Trigonal W2CoPtSi2 from first principles

This crystal was built from Ta2CoNiSi2 (R-3m; itself made from NiSi2 by substitution) by replacing Ta by W, then replacing Ni by Pt.

Method
We optimised the atoms and lattice with plane-wave r2SCAN in our DFT code, keeping the symmetry. For comparison we relaxed it with the hybrid HSE06 (our DFT code) and PBEsol (our DFT code).

Computing times, on virtual CPUs of a shared AMD EPYC server
Method | k-points | One run
r2SCAN (our DFT code) | 12×12×12 | 1.8 min on 1 CPU
r2SCAN (VASP) | 12×12×12 | not given
PBEsol (our DFT code) | 12×12×12 | 79 s on 1 CPU
MS-PBEl (VASP) | 12×12×12 | not given
r2SCAN+rVV10 (our DFT code) | 12×12×12 | 71 s on 1 CPU
HSE06 (our DFT code) | 10×10×10 | 2.9 min on 12 CPUs
HSE03 (our DFT code) | 10×10×10 | 2.7 min on 12 CPUs
RPA@r2SCAN (VASP) | n/a | not given
One run is the wall time to compute the 6-atom cell from scratch, at fixed geometry with those k-points, plus any analysis of its bands, orbitals and charges, which differs between methods. The RPA's time for a cell covers about twenty starts of its program, on the primitive cell and several k-meshes, which count as one run.

A machine-learned potential finds that this structure, once disturbed, distorts and gains at least 397 meV per atom. The properties listed below are for a state with no moment on Co. HSE06 tends to make a metal's bands too wide and its moments too large, so a GGA is often nearer to measurement. The density of states is a broadened average over interpolated bands, and can be 20% or more from the value at the Fermi level itself.

Structure
data_W2CoPtSi2
_symmetry_space_group_name_H-M 'R-3m'
_symmetry_Int_Tables_number 166
_cell_length_a 4.22
_cell_length_b 4.22
_cell_length_c 18.754
_cell_angle_alpha 90
_cell_angle_beta 90
_cell_angle_gamma 120
loop_
_atom_site_label
_atom_site_fract_x
_atom_site_fract_y
_atom_site_fract_z
Si1 0 0 0.3675
Co1 0 0 0
Pt1 0 0 0.5
W1 0 0 0.1274

Properties
Formation energy (eV/atom): r2SCAN gives 0.332, HSE06 gives 0.434, PBEsol gives 0.248
Volume per atom (Å³): r2SCAN gives 16.07, HSE06 gives 15.92, PBEsol gives 15.89
Density of states at E_F (states/eV per atom): r2SCAN gives 0.74, HSE06 gives 0.52, PBEsol gives 0.79

It has no band gap in r2SCAN. It has none in HSE06 or HSE03 either.

Stability
At 0 K, the machine-learned potential MACE-MPA-0 finds it unstable, with imaginary vibration at the zone centre (down to 37i cm⁻¹). In r2SCAN it is unstable against its elements. The RPA's numerical error is about 5 meV per atom in a crystal with a clear gap and 15 in one without, or at times three times that, so it doesn't resolve smaller differences. Its formation energies count from magnetic elements whose own energies can be 0.1 to 0.2 eV per atom off. In RPA@r2SCAN (VASP), at the r2SCAN geometry, this crystal's formation energy from the elements is 0.406 eV/atom.